Relaxed structures: TiMoCN

One point defect at a time was put into TiMoCN: N vacancy (next to 6 Mo); C-on-N antisite (next to 6 Mo); Mo vacancy (next to 3 C and 3 N). The perfect cell has 32 atoms. Its lattice was held, and the atoms relaxed.

TiMoCN (P3m1), relaxed in PBEsol (VASP):
{"group": "P3m1", "cell": {"a": 2.905, "c": 10.97}, "sites": [["C", "1b", "1/3", "2/3", 0.1219], ["C", "1c", "2/3", "1/3", 0.8741], ["Mo", "1a", 0, 0, 0.4968], ["Mo", "1a", 0, 0, 0.7527], ["N", "1b", "1/3", "2/3", 0.3732], ["N", "1c", "2/3", "1/3", 0.6289], ["Ti", "1a", 0, 0, 0.0054], ["Ti", "1a", 0, 0, 0.247]]}

A neutral N vacancy (next to 6 Mo) in TiMoCN (P3m1), 32-atom cell, relaxed in PBEsol (VASP):
{"group": "P3m1", "cell": {"a": 5.81, "c": 10.97}, "sites": [["C", "1a", 0, 0, 0.8722], ["C", "1b", "1/3", "2/3", 0.1213], ["C", "3d", 0.0033, 0.5017, 0.8739], ["C", "3d", 0.3336, 0.1668, 0.1221], ["Mo", "1c", "2/3", "1/3", 0.4976], ["Mo", "1c", "2/3", "1/3", 0.7523], ["Mo", "3d", 0.1662, 0.3323, 0.754], ["Mo", "3d", 0.1746, 0.3492, 0.4947], ["N", "1b", "1/3", "2/3", 0.3725], ["N", "3d", 0.0014, 0.5007, 0.6294], ["N", "3d", 0.3327, 0.1663, 0.3751], ["Ti", "1c", "2/3", "1/3", 0.0059], ["Ti", "1c", "2/3", "1/3", 0.2472], ["Ti", "3d", 0.1657, 0.3313, 0.2463], ["Ti", "3d", 0.1663, 0.3326, 0.0051]]}

A neutral C-on-N antisite (next to 6 Mo) in TiMoCN (P3m1), 32-atom cell, relaxed in PBEsol (VASP):
{"group": "P3m1", "cell": {"a": 5.81, "c": 10.97}, "sites": [["C", "1b", "1/3", "2/3", 0.629], ["C", "1b", "1/3", "2/3", 0.8742], ["C", "1c", "2/3", "1/3", 0.1224], ["C", "3d", 0.1667, 0.3334, 0.122], ["C", "3d", 0.3317, 0.1659, 0.8746], ["Mo", "1a", 0, 0, 0.4975], ["Mo", "1a", 0, 0, 0.7534], ["Mo", "3d", 0.0165, 0.5082, 0.4972], ["Mo", "3d", 0.5006, 0.0012, 0.7527], ["N", "1c", "2/3", "1/3", 0.3743], ["N", "3d", 0.1669, 0.3337, 0.3727], ["N", "3d", 0.3343, 0.1672, 0.6278], ["Ti", "1a", 0, 0, 0.0048], ["Ti", "1a", 0, 0, 0.2469], ["Ti", "3d", 0.0002, 0.5001, 0.0051], ["Ti", "3d", 0.501, 0.002, 0.247]]}

A neutral Mo vacancy (next to 3 C and 3 N) in TiMoCN (P3m1), 32-atom cell, relaxed in PBEsol (VASP):
{"group": "P3m1", "cell": {"a": 5.81, "c": 10.97}, "sites": [["C", "1a", 0, 0, 0.1267], ["C", "1c", "2/3", "1/3", 0.8734], ["C", "3d", 0.0056, 0.5028, 0.1202], ["C", "3d", 0.1518, 0.3037, 0.8749], ["Mo", "1b", "1/3", "2/3", 0.5157], ["Mo", "3d", 0.3263, 0.1632, 0.7549], ["Mo", "3d", 0.3544, 0.1772, 0.4978], ["N", "1a", 0, 0, 0.3799], ["N", "1c", "2/3", "1/3", 0.6338], ["N", "3d", 0.0032, 0.5016, 0.3736], ["N", "3d", 0.1608, 0.3216, 0.6194], ["Ti", "1b", "1/3", "2/3", 0.2472], ["Ti", "1b", "1/3", "2/3", 0.9845], ["Ti", "3d", 0.3298, 0.1649, 0.2484], ["Ti", "3d", 0.3336, 0.1668, 0.0062]]}
